Relaxed structures: HfVO4

Biaxial strain was applied to HfVO4 in the (001) plane. Positive strain is tensile. Indices refer to the conventional cell of the ordered crystal (Pc). The atoms and the rest of the lattice relaxed, so that the only stress is the imposed one.

HfVO4 (Pc), spin-polarized, relaxed in r2SCAN (VASP):
{"group": "Pc", "cell": {"a": 4.865, "b": 4.911, "c": 5.314, "beta": 96.01}, "sites": [["Hf", "2a", 0.7088, 0.2824, 0.2861], ["O", "2a", 0.0791, 0.0449, 0.36], ["O", "2a", 0.4483, 0.4466, 0.9585], ["O", "2a", 0.566, 0.0644, 0.5997], ["O", "2a", 0.9536, 0.4529, 0.6134], ["V", "2a", 0.2442, 0.2256, 0.6823]]}

HfVO4 (Pc), -1% biaxial strain in the (001) plane, spin-polarized, relaxed in r2SCAN (VASP):
{"group": "Pc", "cell": {"a": 4.816, "b": 4.862, "c": 5.36, "beta": 95.78}, "sites": [["Hf", "2a", 0.7083, 0.2826, 0.2864], ["O", "2a", 0.0799, 0.0437, 0.3622], ["O", "2a", 0.4457, 0.4465, 0.958], ["O", "2a", 0.5683, 0.0648, 0.6008], ["O", "2a", 0.9536, 0.4568, 0.6102], ["V", "2a", 0.2442, 0.2269, 0.6823]]}

HfVO4 (Pc), -2% biaxial strain in the (001) plane, spin-polarized, relaxed in r2SCAN (VASP):
{"group": "Pc", "cell": {"a": 4.767, "b": 4.813, "c": 5.408, "beta": 95.59}, "sites": [["Hf", "2a", 0.7075, 0.2829, 0.287], ["O", "2a", 0.0812, 0.0431, 0.364], ["O", "2a", 0.4433, 0.4457, 0.9576], ["O", "2a", 0.5707, 0.0655, 0.6019], ["O", "2a", 0.9535, 0.4606, 0.6074], ["V", "2a", 0.2439, 0.228, 0.6822]]}

HfVO4 (Pc), -3% biaxial strain in the (001) plane, spin-polarized, relaxed in r2SCAN (VASP):
{"group": "Pc", "cell": {"a": 4.719, "b": 4.764, "c": 5.459, "beta": 95.43}, "sites": [["Hf", "2a", 0.7065, 0.2831, 0.2877], ["O", "2a", 0.0827, 0.043, 0.3655], ["O", "2a", 0.4407, 0.4448, 0.957], ["O", "2a", 0.5733, 0.0664, 0.6031], ["O", "2a", 0.9532, 0.4646, 0.6047], ["V", "2a", 0.2435, 0.2291, 0.6821]]}

HfVO4 (Pc), -3% biaxial strain in the (001) plane, spin-polarized, relaxed in PBEsol (VASP):
{"group": "Pc", "cell": {"a": 4.738, "b": 4.706, "c": 5.423, "beta": 96.0}, "sites": [["Hf", "2a", 0.7024, 0.2854, 0.289], ["O", "2a", 0.0905, 0.0406, 0.3677], ["O", "2a", 0.4341, 0.444, 0.9584], ["O", "2a", 0.5803, 0.0715, 0.6075], ["O", "2a", 0.9527, 0.4734, 0.5995], ["V", "2a", 0.24, 0.2294, 0.6778]]}

HfVO4 (Pc), -3% biaxial strain in the (001) plane, other dimensions held, spin-polarized, relaxed in r2SCAN (VASP):
{"group": "Pc", "cell": {"a": 4.719, "b": 4.764, "c": 5.312, "beta": 95.82}, "sites": [["Hf", "2a", 0.7052, 0.2826, 0.2862], ["O", "2a", 0.0827, 0.0424, 0.3653], ["O", "2a", 0.4398, 0.4453, 0.9609], ["O", "2a", 0.5747, 0.0694, 0.6041], ["O", "2a", 0.9555, 0.4685, 0.602], ["V", "2a", 0.2422, 0.2308, 0.6815]]}

HfVO4 (Pc), -3% biaxial strain in the (001) plane, other dimensions held, spin-polarized, relaxed in PBEsol (VASP):
{"group": "Pc", "cell": {"a": 4.738, "b": 4.706, "c": 5.284, "beta": 96.3}, "sites": [["Hf", "2a", 0.701, 0.2849, 0.2876], ["O", "2a", 0.0909, 0.0391, 0.3679], ["O", "2a", 0.4329, 0.4445, 0.9618], ["O", "2a", 0.5823, 0.0761, 0.611], ["O", "2a", 0.9549, 0.4793, 0.5955], ["V", "2a", 0.2379, 0.2317, 0.6763]]}
